Hexagonal BaHgPb from first principles

This crystal was built from BaHgSn (P63/mmc) by replacing Sn by Pb.

Structure relaxed by r2SCAN in the program VASP. Also run on that structure: PBEsol+D3(BJ) (GPAW). Relaxed separately: PBEsol (VASP) and the machine-learned potential SevenNet-0.

Computing times, on virtual CPUs of a shared Intel Xeon server
Method | k-points | One run
r2SCAN (VASP) | 9×9×4 | not given
r2SCAN (GPAW) | 9×9×4 | 11 min on 8 CPUs
PBEsol (VASP) | 9×9×4 | not given
PBEsol+D3(BJ) (GPAW) | 9×9×4 | 2.7 min on 2 CPUs
SCAN (VASP) | 9×9×4 | not given
HSE06 (VASP) | 8×8×4 | not given
SevenNet-0 | n/a | under 1 s on 1 CPU
One run is the wall time to compute the 6-atom cell from scratch, at fixed geometry with those k-points, plus any analysis of its bands, orbitals and charges, which differs between methods. HSE06 (VASP) takes its exact exchange from every second k-point along each axis.

A machine-learned potential finds that this structure, once disturbed, distorts and gains at least 30 meV per atom. The density of states is a broadened average over interpolated bands, and can be 20% or more from the value at the Fermi level itself.

Formation energy (eV/atom): r2SCAN gives −0.642, PBEsol gives −0.545, SevenNet-0 gives −0.540
Volume per atom (Å³): r2SCAN gives 35.63, PBEsol gives 33.57, SevenNet-0 gives 36.18
Bulk modulus (GPa): SevenNet-0 gives 26
Density of states at E_F (states/eV per atom): r2SCAN gives 0.10, PBEsol gives 0.23, PBEsol+D3(BJ) gives 0.19
Highest phonon at Γ (cm⁻¹): SevenNet-0 gives 97

It has no band gap in r2SCAN. It has none in HSE06 either.

At 0 K, local-orbital PBEsol in the program SIESTA finds it unstable, with imaginary vibration at the zone centre (down to 59i cm⁻¹).

data_BaHgPb
_symmetry_space_group_name_H-M 'P63/mmc'
_symmetry_Int_Tables_number 194
_cell_length_a 5.067
_cell_length_b 5.067
_cell_length_c 9.615
_cell_angle_alpha 90
_cell_angle_beta 90
_cell_angle_gamma 120
loop_
_atom_site_label
_atom_site_fract_x
_atom_site_fract_y
_atom_site_fract_z
Pb1 0.6667 0.3333 0.25
Ba1 0 0 0
Hg1 0.3333 0.6667 0.25